Cubic TiRhBi from first principles

The starting structure is a calculated one from the Open Quantum Materials Database.

How was it computed?
The geometry is from r2SCAN (VASP, 450 eV cutoff) under symmetry constraints. Single-point runs followed with the hybrid HSE06 (VASP).

Computing times, on virtual CPUs of a shared AMD EPYC server
Method | k-points | One run
r2SCAN (VASP) | 8×8×8 | not given
HLE17 (VASP) | 8×8×8 | not given
MS2 (GPAW) | 8×8×8 | 64 s on 2 CPUs
DD-RSH-CAM (VASP) | 5×5×5 | not given
HSE06 (VASP) | 4×4×4 | not given
RPA@r2SCAN (VASP) | n/a | not given
PBEsol+DMFT (w2dynamics) | 16×16×16 | not given
One run is the wall time to compute the 3-atom cell from scratch, at fixed geometry with those k-points, plus any analysis of its bands, orbitals and charges, which differs between methods. One run of DD-RSH-CAM (VASP) leaves out the run for its permittivity. Semilocal runs correct the energies, forces and stresses of HSE06 (VASP) for a coarse k-mesh, and a single run's time leaves them out. The RPA's time for a cell covers about twenty starts of its program, on the primitive cell and several k-meshes, which count as one run. DMFT's k-points and times are for primitive cells, which can have fewer atoms, and one run covers its bands and all the iterations of its loop.

Spin-orbit coupling is left out of the properties listed below, though the crystal holds Bi. For the thermal conductivity, force constants were fitted to randomly displaced supercells, with k-meshes of their own, for the phonons' Boltzmann equation with three-phonon, four-phonon and isotope scattering. The crystal is perfect, ordered and at its 0 K volume, and conduction and scattering by electrons are left out. With r2SCAN or PBEsol, half of about 90 measured crystals came within a fifth and nine in ten within a factor of 2, not counting the softest and most anharmonic, for which no value is given. Where no program gave Born charges under r2SCAN, PBEsol's were used, which in eleven tests changed a value by up to 4%. A learned potential lacks long-range dipole forces, and is typically 10 to 25% from DFT. The HSE06 k-mesh is coarse, which can put its gap about 0.05 eV off.

Where are the atoms?
data_TiRhBi
_symmetry_space_group_name_H-M 'F-43m'
_symmetry_Int_Tables_number 216
_cell_length_a 6.237
_cell_length_b 6.237
_cell_length_c 6.237
_cell_angle_alpha 90
_cell_angle_beta 90
_cell_angle_gamma 90
loop_
_atom_site_label
_atom_site_fract_x
_atom_site_fract_y
_atom_site_fract_z
Ti1 0 0 0
Rh1 0.25 0.25 0.25
Bi1 0 0 0.5

What does the calculation predict?
Property | r2SCAN | HSE06
Band gap (eV) | 0.92 | 1.29
Formation energy (eV/atom) | −0.603 | n/a
Volume per atom (Å³) | 20.22 | n/a
Mean lattice thermal conductivity at 300 K (W/(m K)) | 12.6 | n/a

In r2SCAN the gap is indirect; the valence edge is mainly Ti d; the conduction edge is mainly Ti d. Local-orbital vdW-DF in the program SIESTA disagrees on the formation energy, giving −0.423 eV/atom. Dynamical mean-field theory (PBEsol+DMFT in w2dynamics; U = 4.5 eV and J = 0.67 eV on Rh d; U = 3.7 eV and J = 0.57 eV on Ti d) describes the paramagnet at 600 K. Such results depend on U and J, and a gap is typically 0.6 eV off. The paramagnet is an insulator, whose states are 74% Ti and Rh d just below the gap and 93% just above. It has a gap of about 0.7 eV and no large unscreened d moment.

What is known of its stability?
At 0 K, r2SCAN finds no imaginary vibration at the zone centre. The RPA's numerical error is about 5 meV per atom in a crystal with a clear gap and 15 in one without, or at times three times that, so it doesn't resolve smaller differences. In RPA@r2SCAN (VASP), at the r2SCAN geometry, this crystal's formation energy from the elements is −0.576 eV/atom.